Rb3VTi7O17 (Cm)

The starting structure is that of K3Ti8O17 (Cm), with the Ti on one of its sites replaced by V, and K replaced by Rb.

VASP relaxed the atoms and the lattice in PBE+U, with PBE PAW potentials (O, Ti_pv, V_pv, Rb_sv), a 520 eV cutoff, Gaussian smearing of 0.05 eV, U = 3.25 eV on V d and 6×6×2 k-points along the computed cell's own vectors. r2SCAN was run once at that geometry, with no U, from the same starting spins. The spins are collinear and spin–orbit coupling is left out, so no moment has an orbital part. An atom's moment is the part within a sphere round it, so the atoms' moments needn't add up to the cell's. In a test, such moments on V to Ni lay typically 0.2 to 0.4 μB from measured ordered moments.

Computing times, on virtual CPUs of a shared Intel Xeon server
Method | k-points | Work | Runs | Total CPU time
PBE+U (VASP) | 6×6×2 | 1 cell of 28 atoms, relaxed | 5 | 8.9 h
r2SCAN (VASP) | 6×6×2 | 1 cell of 28 atoms, fixed geometry | 1 | 2.7 h
A total includes any relaxation, mostly from another method's geometry, and further runs for band edges, spin states, other properties or references, whose cells and meshes can differ.

The PBE+U formation energy is against the pure elements, each relaxed by the same method but with no U on V. It includes the fitted corrections of Wang et al. (2021) that the Materials Project uses: −0.687 eV for each O and −1.700 eV for each V. In a test on known compounds, such values lay typically 0.05 eV per atom from measured enthalpies, and over 0.18 in one case of ten. It doesn't show whether the crystal is stable against other compounds.

The crystal is monoclinic (Cm). Its 28-atom cell in fractional coordinates:
a, b, c = 3.867, 8.352, 12.16 Å; α, β, γ = 95.92°, 90°, 103.39°
O 0.8314 0.6628 0.0611
O 0.1751 0.3502 0.9365
O 0.7255 0.4511 0.5677
O 0.2742 0.5484 0.4327
O 0.6307 0.2613 0.0771
O 0.3615 0.723 0.9124
O 0.6884 0.3767 0.3205
O 0.3141 0.6282 0.6761
O 0.8886 0.7771 0.5395
O 0.1139 0.2279 0.4604
O 0 0 0.9999
O 0.8516 0.7033 0.2974
O 0.1554 0.3108 0.7066
O 0.7724 0.5448 0.8181
O 0.223 0.446 0.1818
O 0.9327 0.8653 0.7761
O 0.0685 0.137 0.2209
Ti 0.8456 0.6911 0.6782
Ti 0.1567 0.3134 0.322
Ti 0.2439 0.4878 0.8333
Ti 0.885 0.7699 0.9386
Ti 0.1091 0.2183 0.0699
Ti 0.8036 0.6072 0.421
Ti 0.2023 0.4046 0.5763
V 0.753 0.5061 0.171
Rb 0.5556 0.1112 0.8285
Rb 0.4431 0.8863 0.1871
Rb 0.5079 0.0158 0.5283

Spin moments in μB, in the same order of atoms:
PBE+U: −0.04 0.00 0.00 0.00 0.00 0.00 0.00 0.00 0.00 0.00 0.00 0.00 0.00 0.00 −0.01 0.00 0.00 0.00 0.01 0.00 0.05 0.02 0.01 0.00 1.86 0.00 0.00 0.00
r2SCAN: −0.05 0.00 0.00 0.00 0.00 −0.01 0.00 0.00 0.00 0.00 0.00 0.01 0.00 0.00 −0.02 0.00 0.00 0.00 0.01 0.00 0.08 0.04 0.02 0.00 1.78 0.00 0.00 0.00

Net spin moment of the 28-atom cell: PBE+U gives 2.00 μB, r2SCAN gives 2.00 μB
Formation energy: PBE+U gives −3.215 eV/atom
Volume: PBE+U gives 13.57 Å³ per atom

In PBE+U the state given has parallel spins, and a gap at the computed k-points. Its spins started with sizes of 0.6 μB on Ti and 3 μB on V. The crystal was relaxed from a start with parallel spins. No other order was tried, so the true one is left open. The relaxation kept the symmetry of the atoms and their starting spins. Any distortions of under 0.02 Å were then averaged out.